Relaxed structures: Zr2TiGeO8

In Zr2TiGeO8, one Ge atom in 4 was replaced by Al, Ga or Sb. All runs used one cell of 48 atoms, in which the atoms and the lattice relaxed.

Zr2TiGeO8 (I-4), relaxed in PBE0:
{"group": "I-4", "cell": {"a": 4.906, "c": 10.492}, "sites": [["Ge", "2a", 0, 0, 0], ["O", "8g", 0.1769, 0.2219, 0.3338], ["O", "8g", 0.1809, 0.7462, 0.9158], ["Ti", "2c", 0, 0.5, 0.25], ["Zr", "2b", 0, 0, 0.5], ["Zr", "2d", 0, 0.5, 0.75]]}

Al substituting for Ge in Zr2TiGeO8 (I-4), 1 in 4, spin-polarized, relaxed in r2SCAN:
{"group": "I-4", "cell": {"a": 6.963, "c": 21.008}, "sites": [["Al", "2a", 0, 0, 0], ["Ge", "2b", 0, 0, 0.5], ["Ge", "2c", 0, 0.5, 0.25], ["Ge", "2d", 0, 0.5, 0.75], ["O", "8g", 0.0194, 0.1994, 0.6673], ["O", "8g", 0.0213, 0.1989, 0.1675], ["O", "8g", 0.023, 0.6986, 0.9173], ["O", "8g", 0.0267, 0.7022, 0.4165], ["O", "8g", 0.0316, 0.2834, 0.7928], ["O", "8g", 0.0336, 0.2835, 0.2925], ["O", "8g", 0.0381, 0.7831, 0.5419], ["O", "8g", 0.0415, 0.7803, 0.0421], ["Ti", "8g", 0.2475, 0.748, 0.8736], ["Zr", "4e", 0, 0, 0.2503], ["Zr", "4f", 0, 0.5, 0.0019], ["Zr", "8g", 0.2464, 0.7491, 0.124]]}

Al substituting for Ge in Zr2TiGeO8 (I-4), 1 in 4, spin-polarized, relaxed in PBEsol:
{"group": "I-4", "cell": {"a": 6.945, "c": 20.88}, "sites": [["Al", "2a", 0, 0, 0], ["Ge", "2b", 0, 0, 0.5], ["Ge", "2c", 0, 0.5, 0.25], ["Ge", "2d", 0, 0.5, 0.75], ["O", "8g", 0.02, 0.2003, 0.6676], ["O", "8g", 0.0219, 0.6991, 0.9179], ["O", "8g", 0.0221, 0.1995, 0.1682], ["O", "8g", 0.0256, 0.7038, 0.417], ["O", "8g", 0.0328, 0.2821, 0.7934], ["O", "8g", 0.035, 0.2825, 0.2932], ["O", "8g", 0.0363, 0.7818, 0.5427], ["O", "8g", 0.0399, 0.7793, 0.043], ["Ti", "8g", 0.2468, 0.7481, 0.8743], ["Zr", "4e", 0, 0, 0.2505], ["Zr", "4f", 0, 0.5, 0.0022], ["Zr", "8g", 0.2457, 0.7495, 0.1237]]}

Al substituting for Ge in Zr2TiGeO8 (I-4), 1 in 4, spin-polarized, relaxed in r2SCAN+rVV10:
{"group": "I-4", "cell": {"a": 6.95, "c": 20.932}, "sites": [["Al", "2a", 0, 0, 0], ["Ge", "2b", 0, 0, 0.5], ["Ge", "2c", 0, 0.5, 0.25], ["Ge", "2d", 0, 0.5, 0.75], ["O", "8g", 0.0195, 0.1997, 0.6675], ["O", "8g", 0.0213, 0.1992, 0.1677], ["O", "8g", 0.0228, 0.6988, 0.9176], ["O", "8g", 0.0265, 0.7026, 0.4167], ["O", "8g", 0.0313, 0.2834, 0.793], ["O", "8g", 0.0332, 0.2836, 0.2928], ["O", "8g", 0.0375, 0.7831, 0.5422], ["O", "8g", 0.0407, 0.7805, 0.0424], ["Ti", "8g", 0.2476, 0.7481, 0.8736], ["Zr", "4e", 0, 0, 0.2503], ["Zr", "4f", 0, 0.5, 0.0019], ["Zr", "8g", 0.2465, 0.7491, 0.124]]}

Al substituting for Ge in Zr2TiGeO8 (I-4), 1 in 4, spin-polarized, relaxed in PBE0:
{"group": "I-4", "cell": {"a": 6.938, "c": 20.965}, "sites": [["Al", "2a", 0, 0, 0], ["Ge", "2b", 0, 0, 0.5], ["Ge", "2c", 0, 0.5, 0.25], ["Ge", "2d", 0, 0.5, 0.75], ["O", "8g", 0.0208, 0.1995, 0.6671], ["O", "8g", 0.0223, 0.199, 0.1677], ["O", "8g", 0.0234, 0.6986, 0.9175], ["O", "8g", 0.0268, 0.7016, 0.4165], ["O", "8g", 0.0338, 0.2831, 0.7926], ["O", "8g", 0.0349, 0.2834, 0.2925], ["O", "8g", 0.0395, 0.7827, 0.5418], ["O", "8g", 0.0413, 0.7809, 0.0428], ["Ti", "8g", 0.2484, 0.7489, 0.8737], ["Zr", "4e", 0, 0, 0.2504], ["Zr", "4f", 0, 0.5, 0.0019], ["Zr", "8g", 0.2465, 0.7489, 0.1243]]}

Al substituting for Ge in Zr2TiGeO8 (I-4), 1 in 4, spin-polarized, relaxed in HSE06:
{"group": "I-4", "cell": {"a": 6.938, "c": 20.963}, "sites": [["Al", "2a", 0, 0, 0], ["Ge", "2b", 0, 0, 0.5], ["Ge", "2c", 0, 0.5, 0.25], ["Ge", "2d", 0, 0.5, 0.75], ["O", "8g", 0.0207, 0.1995, 0.6671], ["O", "8g", 0.0222, 0.199, 0.1677], ["O", "8g", 0.0234, 0.6988, 0.9175], ["O", "8g", 0.0268, 0.7017, 0.4165], ["O", "8g", 0.0336, 0.283, 0.7926], ["O", "8g", 0.0349, 0.2833, 0.2925], ["O", "8g", 0.0395, 0.7827, 0.5418], ["O", "8g", 0.0413, 0.7807, 0.0427], ["Ti", "8g", 0.2482, 0.7488, 0.8737], ["Zr", "4e", 0, 0, 0.2504], ["Zr", "4f", 0, 0.5, 0.0018], ["Zr", "8g", 0.2465, 0.7489, 0.1243]]}

Ga substituting for Ge in Zr2TiGeO8 (I-4), 1 in 4, spin-polarized, relaxed in r2SCAN:
{"group": "I-4", "cell": {"a": 6.976, "c": 21.027}, "sites": [["Ga", "2a", 0, 0, 0], ["Ge", "2b", 0, 0, 0.5], ["Ge", "2c", 0, 0.5, 0.25], ["Ge", "2d", 0, 0.5, 0.75], ["O", "8g", 0.0199, 0.1993, 0.6675], ["O", "8g", 0.0206, 0.1986, 0.1677], ["O", "8g", 0.0229, 0.6998, 0.9172], ["O", "8g", 0.028, 0.7039, 0.4161], ["O", "8g", 0.0309, 0.2836, 0.7928], ["O", "8g", 0.0341, 0.2836, 0.2923], ["O", "8g", 0.0387, 0.7831, 0.5418], ["O", "8g", 0.0438, 0.7736, 0.0434], ["Ti", "8g", 0.2464, 0.7485, 0.8732], ["Zr", "4e", 0, 0, 0.2502], ["Zr", "4f", 0, 0.5, 0.0018], ["Zr", "8g", 0.2475, 0.7482, 0.1244]]}

Ga substituting for Ge in Zr2TiGeO8 (I-4), 1 in 4, spin-polarized, relaxed in PBEsol:
{"group": "I-4", "cell": {"a": 6.957, "c": 20.904}, "sites": [["Ga", "2a", 0, 0, 0], ["Ge", "2b", 0, 0, 0.5], ["Ge", "2c", 0, 0.5, 0.25], ["Ge", "2d", 0, 0.5, 0.75], ["O", "8g", 0.0207, 0.2003, 0.6678], ["O", "8g", 0.0215, 0.1992, 0.1684], ["O", "8g", 0.0218, 0.6999, 0.9177], ["O", "8g", 0.0263, 0.7053, 0.4167], ["O", "8g", 0.0326, 0.2823, 0.7933], ["O", "8g", 0.0354, 0.2825, 0.293], ["O", "8g", 0.037, 0.7816, 0.5426], ["O", "8g", 0.0414, 0.7732, 0.0443], ["Ti", "8g", 0.2461, 0.7489, 0.8741], ["Zr", "4e", 0, 0, 0.2504], ["Zr", "4f", 0, 0.5, 0.002], ["Zr", "8g", 0.2471, 0.7488, 0.1242]]}

Ga substituting for Ge in Zr2TiGeO8 (I-4), 1 in 4, spin-polarized, relaxed in r2SCAN+rVV10:
{"group": "I-4", "cell": {"a": 6.963, "c": 20.951}, "sites": [["Ga", "2a", 0, 0, 0], ["Ge", "2b", 0, 0, 0.5], ["Ge", "2c", 0, 0.5, 0.25], ["Ge", "2d", 0, 0.5, 0.75], ["O", "8g", 0.02, 0.1996, 0.6677], ["O", "8g", 0.0206, 0.1989, 0.1679], ["O", "8g", 0.0228, 0.7, 0.9175], ["O", "8g", 0.0276, 0.7043, 0.4164], ["O", "8g", 0.0307, 0.2836, 0.793], ["O", "8g", 0.0338, 0.2836, 0.2925], ["O", "8g", 0.0382, 0.783, 0.5421], ["O", "8g", 0.0427, 0.7739, 0.0437], ["Ti", "8g", 0.2465, 0.7487, 0.8734], ["Zr", "4e", 0, 0, 0.2502], ["Zr", "4f", 0, 0.5, 0.0018], ["Zr", "8g", 0.2477, 0.7483, 0.1244]]}

Sb substituting for Ge in Zr2TiGeO8 (I-4), 1 in 4, spin-polarized, relaxed in r2SCAN:
{"group": "I-4", "cell": {"a": 7.017, "c": 21.087}, "sites": [["Ge", "2b", 0, 0, 0.5], ["Ge", "2c", 0, 0.5, 0.25], ["Ge", "2d", 0, 0.5, 0.75], ["O", "8g", 0.0174, 0.198, 0.1676], ["O", "8g", 0.0196, 0.199, 0.6686], ["O", "8g", 0.0226, 0.7104, 0.9179], ["O", "8g", 0.0268, 0.2848, 0.7933], ["O", "8g", 0.0331, 0.708, 0.4146], ["O", "8g", 0.0338, 0.2834, 0.2916], ["O", "8g", 0.0395, 0.7819, 0.5415], ["O", "8g", 0.0531, 0.7578, 0.045], ["Sb", "2a", 0, 0, 0], ["Ti", "8g", 0.2446, 0.7484, 0.8714], ["Zr", "4e", 0, 0, 0.249], ["Zr", "4f", 0, 0.5, 0.0007], ["Zr", "8g", 0.2423, 0.2487, 0.3744]]}

Sb substituting for Ge in Zr2TiGeO8 (I-4), 1 in 4, spin-polarized, relaxed in PBEsol:
{"group": "I-4", "cell": {"a": 6.999, "c": 20.95}, "sites": [["Ge", "2b", 0, 0, 0.5], ["Ge", "2c", 0, 0.5, 0.25], ["Ge", "2d", 0, 0.5, 0.75], ["O", "8g", 0.0175, 0.1988, 0.1682], ["O", "8g", 0.0202, 0.1999, 0.669], ["O", "8g", 0.0222, 0.7122, 0.9187], ["O", "8g", 0.0276, 0.2836, 0.794], ["O", "8g", 0.0315, 0.7098, 0.4152], ["O", "8g", 0.0341, 0.282, 0.2922], ["O", "8g", 0.0391, 0.78, 0.5421], ["O", "8g", 0.0505, 0.7569, 0.0462], ["Sb", "2a", 0, 0, 0], ["Ti", "8g", 0.2452, 0.7491, 0.8718], ["Zr", "4e", 0, 0, 0.2492], ["Zr", "4f", 0, 0.5, 0.0009], ["Zr", "8g", 0.2433, 0.2484, 0.3743]]}

Sb substituting for Ge in Zr2TiGeO8 (I-4), 1 in 4, spin-polarized, relaxed in r2SCAN+rVV10:
{"group": "I-4", "cell": {"a": 7.004, "c": 21.008}, "sites": [["Ge", "2b", 0, 0, 0.5], ["Ge", "2c", 0, 0.5, 0.25], ["Ge", "2d", 0, 0.5, 0.75], ["O", "8g", 0.0174, 0.1983, 0.1679], ["O", "8g", 0.0198, 0.1992, 0.6688], ["O", "8g", 0.0225, 0.7108, 0.9182], ["O", "8g", 0.0267, 0.2849, 0.7936], ["O", "8g", 0.0328, 0.7084, 0.415], ["O", "8g", 0.0333, 0.2834, 0.2918], ["O", "8g", 0.0389, 0.7819, 0.5418], ["O", "8g", 0.0523, 0.758, 0.0453], ["Sb", "2a", 0, 0, 0], ["Ti", "8g", 0.2448, 0.7486, 0.8715], ["Zr", "4e", 0, 0, 0.249], ["Zr", "4f", 0, 0.5, 0.0007], ["Zr", "8g", 0.2425, 0.2485, 0.3744]]}

Sb substituting for Ge in Zr2TiGeO8 (I-4), 1 in 4, spin-polarized, relaxed in PBE0:
{"group": "I-4", "cell": {"a": 6.996, "c": 21.023}, "sites": [["Ge", "2b", 0, 0, 0.5], ["Ge", "2c", 0, 0.5, 0.25], ["Ge", "2d", 0, 0.5, 0.75], ["O", "8g", 0.018, 0.1983, 0.1675], ["O", "8g", 0.0201, 0.1992, 0.6686], ["O", "8g", 0.023, 0.7104, 0.9178], ["O", "8g", 0.0276, 0.2845, 0.7933], ["O", "8g", 0.0341, 0.7082, 0.4144], ["O", "8g", 0.035, 0.283, 0.2915], ["O", "8g", 0.0401, 0.7817, 0.5415], ["O", "8g", 0.0546, 0.7572, 0.0448], ["Sb", "2a", 0, 0, 0], ["Ti", "8g", 0.2444, 0.7482, 0.8713], ["Zr", "4e", 0, 0, 0.249], ["Zr", "4f", 0, 0.5, 0.0007], ["Zr", "8g", 0.242, 0.2489, 0.3745]]}

Sb substituting for Ge in Zr2TiGeO8 (I-4), 1 in 4, spin-polarized, relaxed in HSE06:
{"group": "I-4", "cell": {"a": 6.996, "c": 21.022}, "sites": [["Ge", "2b", 0, 0, 0.5], ["Ge", "2c", 0, 0.5, 0.25], ["Ge", "2d", 0, 0.5, 0.75], ["O", "8g", 0.0179, 0.1983, 0.1676], ["O", "8g", 0.02, 0.1993, 0.6686], ["O", "8g", 0.023, 0.7106, 0.9178], ["O", "8g", 0.0275, 0.2845, 0.7933], ["O", "8g", 0.034, 0.7082, 0.4144], ["O", "8g", 0.0349, 0.283, 0.2915], ["O", "8g", 0.0401, 0.7817, 0.5415], ["O", "8g", 0.0545, 0.7572, 0.0448], ["Sb", "2a", 0, 0, 0], ["Ti", "8g", 0.2444, 0.7482, 0.8713], ["Zr", "4e", 0, 0, 0.249], ["Zr", "4f", 0, 0.5, 0.0007], ["Zr", "8g", 0.242, 0.2489, 0.3745]]}
